Trigonal Hf3TaBi2P2 from first principles

This crystal was built from Hf3ZrBi2P2 (P3m1) by replacing Zr by Ta.

How was it computed?
We optimised the atoms and lattice with plane-wave r2SCAN in our DFT code, keeping the symmetry. For comparison we relaxed it with PBEsol (our DFT code) and the machine-learned potential PET-OMAD-S.

Computing times, on virtual CPUs of a shared Intel Xeon server
Method | k-points | One run
r2SCAN (our DFT code) | 12×12×3 | 3 min on 1 CPU
PBEsol (our DFT code) | 12×12×3 | 98 s on 1 CPU
SCAN+rVV10 (VASP) | 12×12×3 | not given
r2SCAN+SOC (our DFT code) | 12×12×3 | 1.9 min on 8 CPUs
HSE06 (our DFT code) | 10×10×3 | 1.9 min on 8 CPUs
PET-OMAD-S | n/a | under 1 s on 1 CPU
One run is the wall time to compute the 8-atom cell from scratch, at fixed geometry with those k-points, plus any analysis of its bands, orbitals and charges, which differs between methods.

The formation energy's elemental references include orthorhombic P. The density of states is a broadened average over interpolated bands, and can be 20% or more from the value at the Fermi level itself.

Where are the atoms?
data_Hf3TaBi2P2
_symmetry_space_group_name_H-M 'P3m1'
_symmetry_Int_Tables_number 156
_cell_length_a 3.815
_cell_length_b 3.815
_cell_length_c 13.171
_cell_angle_alpha 90
_cell_angle_beta 90
_cell_angle_gamma 120
loop_
_atom_site_label
_atom_site_fract_x
_atom_site_fract_y
_atom_site_fract_z
P1 0.6667 0.3333 0.4024
P2 0.6667 0.3333 0.8958
Ta1 0.3333 0.6667 0.8085
Hf1 0 0 0.9937
Hf2 0 0 0.3038
Hf3 0.3333 0.6667 0.5005
Bi1 0 0 0.658
Bi2 0.3333 0.6667 0.1488

What is known of its stability?
At 0 K, r2SCAN finds no imaginary vibration at the zone centre, though PET-OMAD-S finds it unstable, with imaginary vibration in a supercell of 32 atoms (down to 72i cm⁻¹).

What does the calculation predict?
Property | r2SCAN | PBEsol | PET-OMAD-S
Formation energy (eV/atom) | −0.732 | −0.719 | −0.716
Volume per atom (Å³) | 20.76 | 20.28 | 20.28
Bulk modulus (GPa) | n/a | 128 | 124
Density of states at E_F (states/eV per atom) | 0.31 | 0.32 | n/a
Shear modulus (GPa) | n/a | 68 | 56

It has no band gap in r2SCAN, and the states at the Fermi level are mainly Hf d and Ta d. It has none in HSE06 either.